Relaxed structures: RbKSr2I6

In RbKSr2I6, one I atom in 18 (site 1 of 2) was replaced by Se or Te. All runs used one cell of 30 atoms, in which the atoms and the lattice relaxed.

RbKSr2I6 (R3), relaxed in HSE06:
{"group": "R3", "cell": {"a": 8.767, "c": 22.484}, "sites": [["I", "9b", 0.0584, 0.3461, 0.7888], ["I", "9b", 0.0737, 0.7257, 0.288], ["K", "3a", 0, 0, 0.5065], ["Rb", "3a", 0, 0, 0.9999], ["Sr", "3a", 0, 0, 0.2115], ["Sr", "3a", 0, 0, 0.7138]]}

RbKSr2I6 (R3), relaxed in r2SCAN:
{"group": "R3", "cell": {"a": 8.753, "c": 22.356}, "sites": [["I", "9b", 0.0565, 0.3461, 0.7887], ["I", "9b", 0.0727, 0.7251, 0.2881], ["K", "3a", 0, 0, 0.5068], ["Rb", "3a", 0, 0, 0.9996], ["Sr", "3a", 0, 0, 0.2113], ["Sr", "3a", 0, 0, 0.7139]]}

Se substituting for I (site 1 of 2) in RbKSr2I6 (R3), 1 in 18, spin-polarized, relaxed in HSE06:
30
Lattice="-8.7477 -0.0064 0.005 4.3685 -7.5642 0.0504 -0.0124 -0.1545 22.4589" pbc="T T T"
Rb 4.338 -7.552 0.053
Sr -0.032 -5.03 1.092
I -1.791 -7.21 2.797
I 2.733 -5.446 2.811
I -1.018 -2.402 2.784
K -4.382 -2.491 3.956
Sr -4.392 -7.521 4.818
I -3.478 -4.895 6.524
I -2.702 -0.542 6.53
I -6.902 -1.966 6.562
Rb 0.063 -4.992 7.481
Sr -4.388 -2.472 8.646
I 2.647 -4.766 10.247
I -1.599 -3.094 10.245
Se -0.962 -7.599 10.384
K -8.607 -0.13 11.31
Sr -0.006 -5.225 12.195
I 1.834 -7.365 13.858
I 0.898 -2.58 13.931
I -2.694 -5.764 14.018
Rb -4.389 -2.7 15.006
Sr -0.037 -0.172 15.972
I -5.434 -5.123 17.723
I -1.805 -2.315 17.729
I -6.037 -0.609 17.724
K -0.054 -5.201 18.886
Sr -4.423 -2.685 19.724
I 0.83 -7.608 21.49
I -2.58 -4.743 21.476
I 1.611 -3.232 21.461

Se substituting for I (site 1 of 2) in RbKSr2I6 (R3), 1 in 18, spin-polarized, relaxed in PBEsol:
30
Lattice="-8.6012 0.023 0.0464 4.3206 -7.5249 0.03 -0.1184 -0.1589 21.7526" pbc="T T T"
Sr -0.048 -4.984 1.084
I -1.758 -7.172 2.731
I 2.712 -5.414 2.7
I -1.022 -2.371 2.713
K -4.347 -2.449 3.877
Sr -4.313 -7.44 4.722
I -3.423 -4.819 6.348
I -2.677 -0.544 6.354
I -6.829 -1.851 6.535
Rb 0.095 -5.004 7.264
Sr -4.297 -2.446 8.467
I -1.492 -3.058 9.894
I -5.95 -4.725 10.037
Se -0.798 -7.545 10.113
K -8.376 -0.121 10.9
Sr -0.026 -5.167 11.834
I 1.746 -7.473 13.214
I 0.8 -2.553 13.528
I -2.707 -5.709 13.599
Rb -4.405 -2.698 14.508
Sr -0.173 -0.154 15.444
I -5.482 -5.056 17.149
I -1.892 -2.278 17.181
I -6.049 -0.593 17.166
K -0.194 -5.162 18.259
Sr -4.479 -2.648 19.126
I 0.688 -7.539 20.812
I -2.67 -4.715 20.809
I 1.444 -3.217 20.776
Rb -0.18 -0.162 21.727

Se substituting for I (site 1 of 2) in RbKSr2I6 (R3), 1 in 18, spin-polarized, relaxed in r2SCAN:
30
Lattice="-8.7263 -0.0037 0.0151 4.3601 -7.5599 0.0414 -0.0385 -0.1439 22.294" pbc="T T T"
Sr -0.038 -5.028 1.084
I -1.773 -7.227 2.778
I 2.736 -5.43 2.778
I -1.037 -2.405 2.762
K -4.378 -2.498 3.951
Sr -4.378 -7.516 4.781
I -3.464 -4.901 6.497
I -6.908 -1.971 6.547
I -2.696 -0.542 6.478
Rb 0.067 -5.021 7.465
Sr -4.375 -2.46 8.591
I 2.673 -4.749 10.206
I -1.579 -3.047 10.169
Se -0.939 -7.556 10.274
K -8.562 -0.117 11.226
Sr -0.016 -5.199 12.1
I 1.804 -7.382 13.707
I 0.878 -2.571 13.841
I -2.699 -5.741 13.917
Rb -4.401 -2.691 14.884
Sr -0.073 -0.156 15.848
I -5.479 -5.105 17.58
I -1.822 -2.31 17.597
I -6.048 -0.58 17.593
K -0.094 -5.187 18.75
Sr -4.449 -2.672 19.574
I 0.799 -7.598 21.328
I -2.62 -4.737 21.319
I 1.569 -3.215 21.296
Rb 4.283 -7.699 22.333

Te substituting for I (site 1 of 2) in RbKSr2I6 (R3), 1 in 18, spin-polarized, relaxed in HSE06:
30
Lattice="-8.7428 -0.0053 0.0327 4.3669 -7.6123 -0.018 -0.0826 0.0051 22.5542" pbc="T T T"
Sr -0.008 -5.08 1.051
I -1.76 -7.281 2.737
I 2.788 -5.515 2.716
I -0.992 -2.438 2.731
K -4.349 -2.559 3.901
Sr -4.367 -7.615 4.751
I -3.441 -5.018 6.525
I -6.884 -2.102 6.467
I -2.714 -0.574 6.463
Rb 0.105 -5.071 7.538
Sr -4.378 -2.553 8.552
I -1.603 -2.987 10.223
Te -1.048 -7.581 10.35
I 2.613 -4.654 10.333
K 4.294 -7.602 11.443
Sr -0.072 -5.031 12.286
I 1.719 -7.204 13.962
I 0.787 -2.405 14.048
I -2.792 -5.609 14.067
Rb -4.466 -2.549 15.098
Sr 4.261 -7.585 16.076
I -5.485 -4.972 17.815
I -1.863 -2.152 17.822
I -6.085 -0.439 17.832
K -0.12 -5.068 18.94
Sr -4.475 -2.53 19.825
I 0.77 -7.496 21.523
I -2.637 -4.622 21.542
I 1.547 -3.103 21.513
Rb -0.085 -0.003 22.528

Te substituting for I (site 1 of 2) in RbKSr2I6 (R3), 1 in 18, spin-polarized, relaxed in PBEsol:
30
Lattice="-8.5978 0.0102 0.0527 4.3081 -7.5428 -0.0268 -0.1348 0.0022 21.9569" pbc="T T T"
Sr -0.019 -5.019 1.047
I 2.757 -5.463 2.633
I -1.734 -7.227 2.663
I -0.996 -2.389 2.652
K -4.3 -2.524 3.811
Sr -4.292 -7.525 4.652
I -2.686 -0.573 6.303
I -3.379 -4.941 6.355
I -6.791 -2.043 6.373
Rb 0.127 -5.053 7.353
Sr -4.295 -2.531 8.369
I -1.514 -2.96 9.914
Te -0.927 -7.52 10.129
I -6.001 -4.595 10.168
K -8.632 0.009 11.153
Sr -0.084 -4.967 11.985
I 1.654 -7.218 13.497
I -2.787 -5.549 13.7
I 0.728 -2.363 13.691
Rb -4.445 -2.533 14.687
Sr 4.132 -7.504 15.639
I -5.465 -4.9 17.343
I -1.893 -2.125 17.354
I -6.032 -0.425 17.354
K -0.189 -5.012 18.424
Sr -4.466 -2.488 19.319
I 1.452 -3.074 20.949
I 0.692 -7.402 20.955
I -2.655 -4.574 20.974
Rb -0.152 -0.007 21.903

Te substituting for I (site 1 of 2) in RbKSr2I6 (R3), 1 in 18, spin-polarized, relaxed in r2SCAN:
30
Lattice="-8.7214 -0.0017 0.0378 4.3595 -7.6087 -0.0212 -0.0961 0.0072 22.4121" pbc="T T T"
Sr -0.009 -5.077 1.046
I -1.742 -7.292 2.72
I 2.788 -5.501 2.696
I -1.007 -2.439 2.711
K -4.344 -2.56 3.89
Sr -8.714 -0.002 4.741
I -6.883 -2.104 6.44
I -2.712 -0.567 6.42
I -3.427 -5.019 6.492
Rb 0.106 -5.078 7.499
Sr -4.365 -2.548 8.503
I -1.581 -2.957 10.15
Te -1.047 -7.573 10.278
I -6.095 -4.655 10.322
K 4.285 -7.593 11.374
Sr -0.077 -5.02 12.202
I 1.694 -7.21 13.863
I -2.79 -5.593 13.982
I 0.78 -2.401 13.962
Rb -4.467 -2.544 15
Sr 4.238 -7.576 15.97
I -5.505 -4.964 17.697
I -1.86 -2.159 17.709
I -6.076 -0.42 17.717
K -0.136 -5.061 18.827
Sr -4.478 -2.524 19.696
I 0.761 -7.492 21.386
I -2.653 -4.621 21.406
I 1.531 -3.093 21.38
Rb -0.099 -0.004 22.38
